Relaxed structures: SrGd2Al2O7

One point defect at a time was put into SrGd2Al2O7: O vacancy (site 2 of 3); Al vacancy; Gd-on-Sr antisite. The perfect cell has 48 atoms. Its lattice was held, and the atoms relaxed.

SrGd2Al2O7 (I4/mmm), spin-polarized, relaxed in PBEsol:
{"group": "I4/mmm", "cell": {"a": 3.703, "c": 19.583}, "sites": [["Al", "4e", 0, 0, 0.4045], ["Gd", "4e", 0, 0, 0.1817], ["O", "2b", 0, 0, 0.5], ["O", "4e", 0, 0, 0.2963], ["O", "8g", 0, 0.5, 0.1045], ["Sr", "2a", 0, 0, 0]]}

SrGd2Al2O7 (I4/mmm), spin-polarized, relaxed in r2SCAN:
{"group": "I4/mmm", "cell": {"a": 3.707, "c": 19.732}, "sites": [["Al", "4e", 0, 0, 0.4054], ["Gd", "4e", 0, 0, 0.1815], ["O", "2b", 0, 0, 0.5], ["O", "4e", 0, 0, 0.2964], ["O", "8g", 0, 0.5, 0.104], ["Sr", "2a", 0, 0, 0]]}

A neutral O vacancy (site 2 of 3) in SrGd2Al2O7 (I4/mmm), 48-atom cell, spin-polarized, relaxed in PBEsol:
47
Lattice="0 -7.4051 0 7.4051 0 0 -1.8513 -1.8513 9.7914" pbc="T T T"
Sr 0.007 -7.398 0.001
Sr 3.696 -7.397 0.006
O 1.851 -5.555 0.009
Sr 0.008 -3.709 0.006
O 5.551 -1.854 0.019
Al 1.848 -5.557 1.878
Al 5.557 -5.557 1.869
Al 1.848 -1.848 1.869
Al 5.557 -1.848 1.886
O 1.854 -7.406 2.042
O 5.551 -7.404 2.039
O -0.001 -5.551 2.042
O 3.703 -5.552 2.041
O 1.853 -3.702 2.041
O 5.552 -3.704 2.048
O 0.001 -1.854 2.039
O 3.701 -1.853 2.048
Gd 3.701 -3.704 3.504
Gd -0.001 -7.406 3.554
Gd 3.704 -7.403 3.571
Gd 0.002 -3.701 3.571
O 1.849 -5.556 3.974
O 5.555 -5.562 3.978
O 1.843 -1.85 3.978
O 5.562 -1.843 3.974
O 0.002 -7.403 5.804
O 3.7 -7.408 5.814
O -0.003 -3.705 5.814
Gd 1.834 -5.571 6.231
Gd 5.572 -5.57 6.231
Gd 1.836 -1.833 6.231
Gd 5.57 -1.835 6.231
O 3.702 -5.537 7.721
O 1.868 -3.703 7.721
O 5.537 -3.702 7.725
O 3.703 -1.868 7.725
O 1.852 -7.405 7.766
O 5.553 -7.405 7.763
O 0 -5.553 7.766
O 0 -1.852 7.763
Al 0 -7.405 7.937
Al 3.703 -7.405 7.911
Al 0 -3.702 7.911
Al 3.702 -3.703 7.988
O 3.703 -7.403 9.785
Sr 1.843 -5.562 9.787
O 0.003 -3.702 9.785

A neutral O vacancy (site 2 of 3) in SrGd2Al2O7 (I4/mmm), 48-atom cell, spin-polarized, relaxed in r2SCAN:
47
Lattice="0 -7.4134 0 7.4134 0 0 -1.8533 -1.8533 9.8659" pbc="T T T"
Sr 0.006 -7.408 0.002
Sr 3.701 -7.407 0.005
O 1.854 -5.56 0.007
Sr 0.006 -3.712 0.005
O 5.558 -1.856 0.018
Al 1.85 -5.564 1.875
Al 5.564 -5.563 1.867
Al 1.85 -1.85 1.867
Al 5.563 -1.85 1.883
O 1.856 -7.414 2.045
O 5.558 -7.412 2.044
O 0 -5.558 2.045
O 3.707 -5.56 2.049
O 1.854 -3.706 2.049
O 0.001 -1.856 2.044
O 5.56 -3.708 2.054
O 3.706 -1.853 2.054
Gd 3.705 -3.708 3.533
Gd 0 -7.414 3.578
Gd 3.707 -7.412 3.591
Gd 0.001 -3.706 3.591
O 1.847 -5.567 4.001
O 5.566 -5.57 4.005
O 1.843 -1.847 4.005
O 5.571 -1.843 4
O 0.001 -7.412 5.849
O 3.705 -7.415 5.861
O -0.002 -3.708 5.861
Gd 1.84 -5.573 6.282
Gd 5.573 -5.572 6.282
Gd 1.841 -1.84 6.282
Gd 5.573 -1.841 6.282
O 1.854 -7.413 7.829
O 5.559 -7.414 7.828
O 0 -5.559 7.829
O 3.706 -5.546 7.799
O 1.867 -3.707 7.799
O 5.546 -3.706 7.802
O 0 -1.854 7.828
O 3.707 -1.867 7.802
Al 0 -7.413 8.01
Al 3.707 -7.413 7.99
Al 0 -3.707 7.99
Al 3.707 -3.707 8.06
O 3.706 -7.411 9.861
Sr 1.847 -5.566 9.863
O 0.002 -3.707 9.861

A neutral Al vacancy in SrGd2Al2O7 (I4/mmm), 48-atom cell, spin-polarized, relaxed in PBEsol:
47
Lattice="0 -7.4051 0 7.4051 0 0 -1.8513 -1.8513 9.7914" pbc="T T T"
O 5.646 -5.476 0.016
O 1.929 -1.759 0.016
O 5.488 -1.918 0.216
Al 1.826 -5.579 1.775
O 3.693 -5.565 1.915
Al 5.571 -5.545 1.871
O 1.84 -3.712 1.915
Al 1.86 -1.835 1.871
O 5.56 -7.385 2.01
O 0.02 -1.845 2.01
Al 5.561 -1.844 2.029
O 1.847 -7.401 2.157
O 0.004 -5.558 2.157
O 5.564 -3.712 2.174
O 3.693 -1.841 2.174
Gd 3.62 -3.785 3.497
Gd -0.013 -7.419 3.624
Gd 3.724 -7.328 3.566
Gd 0.077 -3.681 3.566
O 5.392 -5.668 4.004
O 1.978 -5.427 4.017
O 1.737 -2.013 4.004
O 5.707 -1.698 3.99
O 3.876 -3.529 5.611
O 3.57 -7.558 5.767
O 0.166 -7.239 5.825
O -0.153 -3.835 5.767
Gd 1.834 -5.571 6.266
Gd 5.487 -5.397 6.267
Gd 5.43 -1.975 6.258
Gd 2.008 -1.919 6.267
O 5.554 -7.396 7.63
O 3.682 -5.622 7.621
O 1.783 -3.723 7.621
O 0.009 -1.851 7.63
O 5.613 -3.694 7.819
O 3.711 -1.792 7.819
Al -0.016 -7.421 7.882
O 1.849 -7.419 7.855
Al 3.719 -7.396 7.941
O -0.014 -5.557 7.855
Al 0.009 -3.686 7.941
O -0.113 -7.518 9.75
Sr 1.906 -5.499 9.71
Sr 5.506 -5.465 9.726
Sr 1.94 -1.899 9.726
Sr 5.465 -1.94 9.74

A neutral Al vacancy in SrGd2Al2O7 (I4/mmm), 48-atom cell, spin-polarized, relaxed in r2SCAN:
47
Lattice="0 -7.4134 0 7.4134 0 0 -1.8533 -1.8533 9.8659" pbc="T T T"
O 5.63 -5.486 0.022
O 1.928 -1.784 0.022
O 5.431 -1.983 0.212
Al 1.837 -5.577 1.789
O 3.703 -5.566 1.944
Al 5.579 -5.549 1.873
O 1.848 -3.71 1.944
Al 1.864 -1.835 1.873
O 5.578 -7.389 2.016
O 0.025 -1.835 2.016
O 1.858 -7.405 2.13
O 0.009 -5.555 2.13
O 5.578 -3.694 2.13
O 3.719 -1.836 2.13
Al 5.592 -1.822 2.067
Gd 3.651 -3.763 3.526
Gd 0.005 -7.408 3.644
Gd 3.727 -7.338 3.584
Gd 0.075 -3.686 3.584
O 5.442 -5.627 4.01
O 1.951 -5.462 4.03
O 1.786 -1.971 4.01
O 5.692 -1.722 4.002
O 3.861 -3.552 5.659
O 3.604 -7.528 5.82
O -0.115 -3.809 5.82
O 0.126 -7.288 5.881
Gd 1.833 -5.58 6.297
Gd 5.485 -5.412 6.308
Gd 5.452 -1.962 6.31
Gd 2.002 -1.928 6.308
O 5.548 -7.403 7.732
O 3.669 -5.635 7.687
O 1.779 -3.745 7.687
O 0.01 -1.866 7.732
Al -0.022 -7.436 7.944
O 1.847 -7.438 7.905
O -0.024 -5.566 7.905
O 5.61 -3.707 7.91
O 3.706 -1.804 7.91
Al 3.714 -7.413 8.041
Al 0 -3.699 8.041
O -0.087 -7.5 9.829
Sr 1.842 -5.571 9.797
Sr 5.517 -5.493 9.811
Sr 1.921 -1.896 9.811
Sr 5.51 -1.903 9.833

A neutral Gd-on-Sr antisite in SrGd2Al2O7 (I4/mmm), 48-atom cell, spin-polarized, relaxed in PBEsol:
{"group": "C2/m", "cell": {"a": 10.472, "b": 10.472, "c": 10.135, "beta": 104.97}, "sites": [["Al", "4i", 0.2015, 0, 0.8074], ["Al", "4i", 0.2023, 0.5, 0.8079], ["Al", "8j", 0.048, 0.2496, 0.1922], ["Gd", "2a", 0, 0, 0], ["Gd", "4i", 0.0906, 0.5, 0.3641], ["Gd", "4i", 0.0918, 0, 0.3654], ["Gd", "8j", 0.159, 0.2504, 0.6358], ["O", "4g", 0, 0.2378, 0], ["O", "4i", 0.1461, 0.5, 0.5953], ["O", "4i", 0.1517, 0, 0.5956], ["O", "4i", 0.2378, 0, 0.9999], ["O", "8j", 0.0712, 0.1234, 0.7917], ["O", "8j", 0.0746, 0.3747, 0.7971], ["O", "8j", 0.1014, 0.2528, 0.4053], ["O", "8j", 0.1754, 0.1233, 0.2081], ["O", "8j", 0.176, 0.3746, 0.203], ["Sr", "2b", 0, 0.5, 0], ["Sr", "4e", 0.25, 0.25, 0]]}

A neutral Gd-on-Sr antisite in SrGd2Al2O7 (I4/mmm), 48-atom cell, spin-polarized, relaxed in r2SCAN:
{"group": "C2/m", "cell": {"a": 10.484, "b": 10.484, "c": 10.208, "beta": 104.88}, "sites": [["Al", "4i", 0.2019, 0, 0.8089], ["Al", "4i", 0.2027, 0.5, 0.8094], ["Al", "8j", 0.0477, 0.2496, 0.1906], ["Gd", "2a", 0, 0, 0], ["Gd", "4i", 0.0907, 0.5, 0.3642], ["Gd", "4i", 0.0917, 0, 0.3657], ["Gd", "8j", 0.1589, 0.2503, 0.6356], ["O", "4g", 0, 0.2388, 0], ["O", "4i", 0.147, 0.5, 0.5958], ["O", "4i", 0.151, 0, 0.5963], ["O", "4i", 0.2388, 0, 0.9999], ["O", "8j", 0.0716, 0.1233, 0.7936], ["O", "8j", 0.0747, 0.3747, 0.7973], ["O", "8j", 0.1012, 0.2519, 0.4047], ["O", "8j", 0.1749, 0.1233, 0.2063], ["O", "8j", 0.176, 0.3746, 0.2028], ["Sr", "2b", 0, 0.5, 0], ["Sr", "4e", 0.25, 0.25, 0]]}
